Relaxed structures: ZnRhTe

Biaxial strain was applied to ZnRhTe in the (110) plane. Positive strain is tensile. Indices refer to the conventional cell of the ordered crystal (F-43m). The atoms and the rest of the lattice relaxed, so that the only stress is the imposed one.

ZnRhTe (F-43m), relaxed in r2SCAN (VASP):
{"group": "F-43m", "cell": {"a": 6.129}, "sites": [["Rh", "4d", 0.25, 0.25, 0.75], ["Te", "4b", 0, 0, 0.5], ["Zn", "4a", 0, 0, 0]]}

ZnRhTe (F-43m), relaxed in vdW-DF2 (VASP):
{"group": "F-43m", "cell": {"a": 6.432}, "sites": [["Rh", "4c", 0.25, 0.25, 0.25], ["Te", "4b", 0, 0, 0.5], ["Zn", "4a", 0, 0, 0]]}

ZnRhTe (F-43m), -2.4% biaxial strain in the (110) plane, relaxed in r2SCAN (VASP):
{"group": "Imm2", "cell": {"a": 4.23, "b": 4.472, "c": 5.982}, "sites": [["Rh", "2b", 0, 0.5, 0.7491], ["Te", "2a", 0, 0, 0.5091], ["Zn", "2a", 0, 0, 0.9918]]}

ZnRhTe (F-43m), -2.4% biaxial strain in the (110) plane, relaxed in PBEsol (VASP):
{"group": "Imm2", "cell": {"a": 4.203, "b": 4.444, "c": 5.944}, "sites": [["Rh", "2b", 0, 0.5, 0.7491], ["Te", "2a", 0, 0, 0.5089], ["Zn", "2a", 0, 0, 0.992]]}

ZnRhTe (F-43m), -2.4% biaxial strain in the (110) plane, relaxed in vdW-DF2 (VASP):
{"group": "Imm2", "cell": {"a": 4.439, "b": 4.706, "c": 6.278}, "sites": [["Rh", "2b", 0, 0.5, 0.7468], ["Te", "2a", 0, 0, 0.5091], ["Zn", "2a", 0, 0, 0.9942]]}

ZnRhTe (F-43m), -1.2% biaxial strain in the (110) plane, relaxed in r2SCAN (VASP):
{"group": "Imm2", "cell": {"a": 4.282, "b": 4.403, "c": 6.056}, "sites": [["Rh", "2b", 0, 0.5, 0.2505], ["Te", "2a", 0, 0, 0.4953], ["Zn", "2a", 0, 0, 0.0042]]}

ZnRhTe (F-43m), -1.2% biaxial strain in the (110) plane, relaxed in PBEsol (VASP):
{"group": "Imm2", "cell": {"a": 4.255, "b": 4.376, "c": 6.017}, "sites": [["Rh", "2b", 0, 0.5, 0.7495], ["Te", "2a", 0, 0, 0.5046], ["Zn", "2a", 0, 0, 0.9959]]}

ZnRhTe (F-43m), -1.2% biaxial strain in the (110) plane, relaxed in vdW-DF2 (VASP):
{"group": "Imm2", "cell": {"a": 4.494, "b": 4.63, "c": 6.355}, "sites": [["Rh", "2b", 0, 0.5, 0.7481], ["Te", "2a", 0, 0, 0.5049], ["Zn", "2a", 0, 0, 0.997]]}

ZnRhTe (F-43m), +1.2% biaxial strain in the (110) plane, relaxed in r2SCAN (VASP):
{"group": "Imm2", "cell": {"a": 4.26, "b": 4.386, "c": 6.203}, "sites": [["Rh", "2b", 0, 0.5, 0.7497], ["Te", "2a", 0, 0, 0.505], ["Zn", "2a", 0, 0, 0.9953]]}

ZnRhTe (F-43m), +1.2% biaxial strain in the (110) plane, relaxed in PBEsol (VASP):
{"group": "Imm2", "cell": {"a": 4.233, "b": 4.358, "c": 6.164}, "sites": [["Rh", "2b", 0, 0.5, 0.7497], ["Te", "2a", 0, 0, 0.5048], ["Zn", "2a", 0, 0, 0.9954]]}

ZnRhTe (F-43m), +1.2% biaxial strain in the (110) plane, relaxed in vdW-DF2 (VASP):
{"group": "Imm2", "cell": {"a": 4.468, "b": 4.603, "c": 6.509}, "sites": [["Rh", "2b", 0, 0.5, 0.7483], ["Te", "2a", 0, 0, 0.5046], ["Zn", "2a", 0, 0, 0.997]]}

ZnRhTe (F-43m), +2.4% biaxial strain in the (110) plane, relaxed in r2SCAN (VASP):
{"group": "Imm2", "cell": {"a": 4.177, "b": 4.438, "c": 6.276}, "sites": [["Rh", "2b", 0, 0.5, 0.7493], ["Te", "2a", 0, 0, 0.5104], ["Zn", "2a", 0, 0, 0.9902]]}

ZnRhTe (F-43m), +2.4% biaxial strain in the (110) plane, relaxed in PBEsol (VASP):
{"group": "Imm2", "cell": {"a": 4.151, "b": 4.41, "c": 6.237}, "sites": [["Rh", "2b", 0, 0.5, 0.7496], ["Te", "2a", 0, 0, 0.5101], ["Zn", "2a", 0, 0, 0.9903]]}

ZnRhTe (F-43m), +2.4% biaxial strain in the (110) plane, relaxed in vdW-DF2 (VASP):
{"group": "Imm2", "cell": {"a": 4.39, "b": 4.657, "c": 6.586}, "sites": [["Rh", "2b", 0, 0.5, 0.747], ["Te", "2a", 0, 0, 0.5088], ["Zn", "2a", 0, 0, 0.9942]]}

ZnRhTe (F-43m), +2.4% biaxial strain in the (110) plane, other dimensions held, relaxed in r2SCAN (VASP):
{"group": "Imm2", "cell": {"a": 4.334, "b": 4.438, "c": 6.276}, "sites": [["Rh", "2b", 0, 0.5, 0.7497], ["Te", "2a", 0, 0, 0.5038], ["Zn", "2a", 0, 0, 0.9965]]}

ZnRhTe (F-43m), +2.4% biaxial strain in the (110) plane, other dimensions held, relaxed in PBEsol (VASP):
{"group": "Imm2", "cell": {"a": 4.307, "b": 4.41, "c": 6.237}, "sites": [["Rh", "2b", 0, 0.5, 0.7498], ["Te", "2a", 0, 0, 0.5037], ["Zn", "2a", 0, 0, 0.9965]]}

ZnRhTe (F-43m), +2.4% biaxial strain in the (110) plane, other dimensions held, relaxed in vdW-DF2 (VASP):
{"group": "Imm2", "cell": {"a": 4.548, "b": 4.657, "c": 6.586}, "sites": [["Rh", "2b", 0, 0.5, 0.7484], ["Te", "2a", 0, 0, 0.5035], ["Zn", "2a", 0, 0, 0.9981]]}
